Na6TiCrO7 (Pc)

The starting structure is that of K6Ti2O7 (Pc), with the Ti on one of its sites replaced by Cr, and K replaced by Na.

Method
VASP relaxed the atoms and the lattice in PBE+U, with PBE PAW potentials (O, Na_pv, Ti_pv, Cr_pv), a 520 eV cutoff, Gaussian smearing of 0.05 eV, U = 3.7 eV on Cr d and 5×3×3 k-points along the computed cell's own vectors. r2SCAN was run once at that geometry, with no U, from the same starting spins. Its potential for Cr has the 3p shell in the core. The spins are collinear and spin–orbit coupling is left out, so no moment has an orbital part. An atom's moment is the part within a sphere round it, so the atoms' moments needn't add up to the cell's. In a test, such moments on V to Ni lay typically 0.2 to 0.4 μB from measured ordered moments. In a test, a search of spin orders like the one below ended with antiparallel spins for three in four known antiferromagnets, and with parallel ones for seven in eight ferromagnets.

Computing times, on virtual CPUs of a shared server
Method | k-points | Work | Runs | Total CPU time
PBE+U (VASP) | 5×3×3 | 1 cell of 30 atoms, relaxed | 4 | 2.9 h
r2SCAN (VASP) | 5×3×3 | 1 cell of 30 atoms, fixed geometry | 1 | 1.8 h
A total includes any relaxation, mostly from another method's geometry, and further runs for band edges, spin states, other properties or references, whose cells and meshes can differ.

The PBE+U formation energy is against the pure elements, each relaxed by the same method but with no U on Cr. It includes the fitted corrections of Wang et al. (2021) that the Materials Project uses: −0.687 eV for each O and −1.999 eV for each Cr. In a test on known compounds, such values lay typically 0.05 eV per atom from measured enthalpies, and over 0.18 in one case of ten. It doesn't show whether the crystal is stable against other compounds.

Results
Property | Method and value
Net spin moment of the 30-atom cell | PBE+U gives 4.00 μB, r2SCAN gives 3.99 μB
Formation energy | PBE+U gives −2.221 eV/atom
Volume | PBE+U gives 15.35 Å³ per atom

In PBE+U the state given has parallel spins, and a gap at the computed k-points. Its spins started with sizes of 0.6 μB on Ti and 4 μB on Cr. The crystal was first relaxed from a start with parallel spins, and one other pattern of signs was then tried at that geometry. The first state is the one given. The other had antiparallel spins that cancel, and lay within 1 meV per atom of Cr of it, above or below. So small a difference leaves the true order open. The relaxation kept the symmetry of the atoms and their starting spins. Any distortions of under 0.02 Å were then averaged out.

Structure
The crystal is monoclinic, Pc (No. 7), with a = 5.969 Å, b = 8.517 Å, c = 10.828 Å, β = 123.2°. These and the sites are of the conventional cell, and the computed one has 30 atoms.

Element | Site | Position | Spin moment in PBE+U (μB) | Spin moment in r2SCAN (μB)
O | 2a | 0.3143, 0.0500, 0.9918 | 0.00 | 0.00
O | 2a | 0.8159, 0.4364, 0.2905 | 0.00 | 0.03
O | 2a | 0.5072, 0.6382, 0.0353 | −0.01 | 0.02
O | 2a | 0.1135, 0.1649, 0.1768 | 0.00 | 0.00
O | 2a | 0.8185, 0.0795, 0.4476 | 0.00 | 0.00
O | 2a | 0.8024, 0.2385, 0.8420 | 0.00 | 0.01
O | 2a | 0.3090, 0.5709, 0.2293 | −0.02 | 0.01
Na | 2a | 0.4017, 0.0642, 0.8104 | 0.00 | 0.00
Na | 2a | 0.0911, 0.2190, 0.3875 | 0.00 | 0.00
Na | 2a | 0.2160, 0.5823, 0.4068 | 0.00 | 0.00
Na | 2a | 0.9028, 0.4347, 0.0973 | 0.00 | 0.00
Na | 2a | 0.5304, 0.2916, 0.3325 | 0.00 | 0.00
Na | 2a | 0.7113, 0.0873, 0.6224 | 0.00 | 0.00
Ti | 2a | 0.0230, 0.0950, 0.9959 | 0.01 | 0.01
Cr | 2a | 0.5882, 0.5976, 0.2167 | 1.94 | 1.81